Cs2RbCrF7 (Cmmm)

The starting structure is that of Cs2RbSiF7 (Cmmm), with Si replaced by Cr.

Method
VASP relaxed the atoms and the lattice in PBE+U, with PBE PAW potentials (F, Cr_pv, Rb_sv, Cs_sv), a 520 eV cutoff, Gaussian smearing of 0.05 eV, U = 3.7 eV on Cr d and 3×3×4 k-points along the computed cell's own vectors. r2SCAN was run once at that geometry, with no U, from the same starting spins. Its potential for Cr has the 3p shell in the core. The spins are collinear and spin–orbit coupling is left out, so no moment has an orbital part. An atom's moment is the part within a sphere round it, so the atoms' moments needn't add up to the cell's. In a test, such moments on V to Ni lay typically 0.2 to 0.4 μB from measured ordered moments. In a test, a search of spin orders like the one below ended with antiparallel spins for three in four known antiferromagnets, and with parallel ones for seven in eight ferromagnets.

Computing times, on virtual CPUs of a shared Intel Xeon server
Method | k-points | Work | Runs | Total CPU time
PBE+U (VASP) | 3×3×4 | 1 cell of 22 atoms, relaxed | 4 | 2 h
r2SCAN (VASP) | 3×3×4 | 1 cell of 22 atoms, fixed geometry | 1 | 3.9 h
A total includes any relaxation, mostly from another method's geometry, and further runs for band edges, spin states, other properties or references, whose cells and meshes can differ.

The PBE+U formation energy is against the pure elements, each relaxed by the same method but with no U on Cr. It includes the fitted corrections of Wang et al. (2021) that the Materials Project uses: −0.462 eV for each F and −1.999 eV for each Cr. In a test on known compounds, such values lay typically 0.05 eV per atom from measured enthalpies, and over 0.18 in one case of ten. It doesn't show whether the crystal is stable against other compounds.

Results
Property | Method and value
Net spin moment of the 22-atom cell | PBE+U gives 4.00 μB, r2SCAN gives 4.00 μB
Formation energy | PBE+U gives −2.970 eV/atom
Volume | PBE+U gives 20.35 Å³ per atom

In PBE+U the state given has parallel spins, and a gap at the computed k-points. Its spins started with sizes of 4 μB on Cr. The crystal was first relaxed from a start with parallel spins, and one other pattern of signs was then tried at that geometry. The first state is the one given. The other had antiparallel spins that cancel, and lay within 1 meV per atom of Cr of it, above or below. So small a difference leaves the true order open. The relaxation kept the symmetry of the atoms and their starting spins. Any distortions of under 0.02 Å were then averaged out.

Structure
The crystal is orthorhombic, Cmmm (No. 65), with a = 11.780 Å, b = 12.325 Å, c = 6.167 Å. These and the sites are of the conventional cell, and the computed one has 22 atoms.

Element | Site | Position | Spin moment in PBE+U (μB) | Spin moment in r2SCAN (μB)
F | 4i | 0, 0.1537, 0 | 0.02 | 0.04
F | 4g | 0.3433, 0, 0 | −0.02 | −0.02
F | 8n | 0, 0.3945, 0.2179 | 0.00 | 0.01
F | 8o | 0.1102, 0, 0.2136 | −0.02 | −0.02
F | 4f | 1/4, 1/4, 1/2 | 0.00 | 0.00
Cr | 2b | 0, 1/2, 0 | 2.00 | 1.95
Cr | 2a | 0, 0, 0 | 2.01 | 1.96
Rb | 4h | 0.3090, 0, 1/2 | 0.00 | 0.00
Cs | 4e | 1/4, 1/4, 0 | 0.00 | 0.00
Cs | 4j | 0, 0.1953, 1/2 | 0.00 | 0.00